Monoclinic WVO4 from first principles

The starting structure is that of VO2 (P4_2/mnm), with half of the V replaced by W in one ordered arrangement.

The geometry is from PBE (420 eV cutoff) under symmetry constraints. Single-point runs followed with r2SCAN.

Computing times, on virtual CPUs of a shared Intel Xeon (Granite Rapids) server
Method | k-points | One run
PBE | 12×7×4 | 2.1 min on 4 CPUs
r2SCAN | 12×7×4 | 4.4 min on 2 CPUs
One run is the wall time to compute the 12-atom cell from scratch, at fixed geometry with those k-points, plus any analysis of its bands, orbitals and charges, which differs between methods.

To within 0.02 Å, the relaxed crystal has the higher symmetry Cmmm. In a test of crystals so near a higher symmetry, about one in twenty had stopped over 1 meV per atom short of its minimum. The density of states is a broadened average over interpolated bands, and can be 20% or more from the value at the Fermi level itself. PBE often misses the gap of magnetic compounds like this one. Bulk WVO4 was computed with one antiparallel order, which can lower its symmetry. At its relaxed geometry under PBE, the parallel order ends about 20 meV per magnetic atom higher, and no other order was tried. The k-mesh alone can make changes of about 3% in the density of states, so its trend here is hardly resolved.

The crystal is monoclinic, P2/m (No. 10), with a = 4.758 Å, b = 2.856 Å, c = 4.769 Å, β = 91.9°. Its sites are O 2m (0.291, 0, 0.707), 2n (0.208, 1/2, 0.206); V 1a (0, 0, 0); W 1h (1/2, 1/2, 1/2).

Property | PBE | r2SCAN
Formation energy (eV/atom) | −2.140 | n/a
Volume per atom (Å³) | 10.80 | n/a
Bulk modulus (GPa) | 218 | n/a
Density of states within 0.4 eV of E_F (states/eV per atom) | 0.47 | 0.34
Shear modulus (GPa) | 113 | n/a
Debye temperature from elasticity (K) | 577 | n/a

It has no band gap in PBE, and the states at the Fermi level are mainly V d and W d. The machine-learned potential PET-OMat-S has no result, as it relaxes the parent to another structure.

At 0 K, PBE finds no imaginary vibration at the zone centre.